Computed properties of In2CO (R-3m)

The starting structure is that of ScN (Fm-3m), with Sc replaced by In and N replaced by equal parts of C and O in one ordered arrangement.

PBE: plane-wave DFT (VASP), gave the structure
SevenNet-l3i5: machine-learned potential, relaxed for itself

Computing times, on virtual CPUs of a shared server
Method | k-points | One run
PBE (VASP) | 12×12×12 | 4.2 min on 1 CPU
revTPSS (VASP) | 12×12×12 | 9.2 min on 4 CPUs
SevenNet-l3i5 | n/a | under 1 s on 1 CPU
One run is the wall time to compute the 4-atom cell from scratch, at fixed geometry with those k-points, plus any analysis of its bands, orbitals and charges, which differs between methods.

A machine-learned potential finds that this structure, once disturbed, distorts and gains at least 19 meV per atom. The density of states is a broadened average over interpolated bands, and can be 20% or more from the value at the Fermi level itself. The formation energy's elemental references include diamond-cubic C. The Fermi velocity is from interpolated bands, which at times puts it 10 to 20% too low.

The crystal is trigonal (R-3m). Its primitive cell in fractional coordinates:
a, b, c = 3.428, 3.428, 5.854 Å; α, β, γ = 107.02°, 90°, 120°
C 0.5 0 0.5
O 0 0 0
In 0.7567 0.5134 0.27
In 0.2433 0.4866 0.73

Property | PBE | SevenNet-l3i5
Formation energy (eV/atom) | 0.083 | 0.017
Volume per atom (Å³) | 14.02 | 14.01
Bulk modulus (GPa) | n/a | 105
Density of states at E_F (states/eV per atom) | 0.20 | n/a
Mean Fermi velocity (10⁵ m/s) | 4.8 | n/a

It has no band gap in PBE.

At 0 K, SevenNet-l3i5 finds it unstable, with imaginary vibration at the zone centre (down to 101i cm⁻¹). In PBE it is unstable against its elements.